Relaxed structures: V3Si

Biaxial strain was applied to V3Si in the (111) plane. Positive strain is tensile. The atoms and the rest of the lattice relaxed, so that the only stress is the imposed one.

V3Si (Pm-3n), -1% biaxial strain in the (111) plane, relaxed in PBE (GPAW):
{"group": "R-3c", "cell": {"a": 6.597, "c": 8.258}, "sites": [["Si", "6b", 0, 0, 0], ["V", "18e", 0, 0.2461, 0.25]]}

V3Si (Pm-3n), -1% biaxial strain in the (111) plane, relaxed in AM05 (VASP):
{"group": "R-3c", "cell": {"a": 6.508, "c": 8.143}, "sites": [["Si", "6b", 0, 0, 0], ["V", "18e", 0, 0.2463, 0.25]]}

V3Si (Pm-3n), -2% biaxial strain in the (111) plane, relaxed in PBE (GPAW):
{"group": "R-3c", "cell": {"a": 6.53, "c": 8.334}, "sites": [["Si", "6b", 0, 0, 0], ["V", "18e", 0, 0.2444, 0.25]]}

V3Si (Pm-3n), -2% biaxial strain in the (111) plane, relaxed in AM05 (VASP):
{"group": "R-3c", "cell": {"a": 6.442, "c": 8.219}, "sites": [["Si", "6b", 0, 0, 0], ["V", "18e", 0, 0.2445, 0.25]]}

V3Si (Pm-3n), -3% biaxial strain in the (111) plane, relaxed in PBE (GPAW):
{"group": "R-3c", "cell": {"a": 6.463, "c": 8.408}, "sites": [["Si", "6b", 0, 0, 0], ["V", "18e", 0, 0.2432, 0.25]]}

V3Si (Pm-3n), -3% biaxial strain in the (111) plane, relaxed in AM05 (VASP):
{"group": "R-3c", "cell": {"a": 6.377, "c": 8.29}, "sites": [["Si", "6b", 0, 0, 0], ["V", "18e", 0, 0.2433, 0.25]]}

V3Si (Pm-3n), -3% biaxial strain in the (111) plane, relaxed in r2SCAN (VASP):
{"group": "R-3c", "cell": {"a": 6.425, "c": 8.359}, "sites": [["Si", "6b", 0, 0, 0], ["V", "18e", 0, 0.2427, 0.25]]}

V3Si (Pm-3n), -3% biaxial strain in the (111) plane, other dimensions held, relaxed in PBE (GPAW):
{"group": "R-3c", "cell": {"a": 6.463, "c": 8.161}, "sites": [["Si", "6b", 0, 0, 0], ["V", "18e", 0, 0.2457, 0.25]]}

V3Si (Pm-3n), -3% biaxial strain in the (111) plane, other dimensions held, relaxed in AM05 (VASP):
{"group": "R-3c", "cell": {"a": 6.377, "c": 8.051}, "sites": [["Si", "6b", 0, 0, 0], ["V", "18e", 0, 0.2456, 0.25]]}
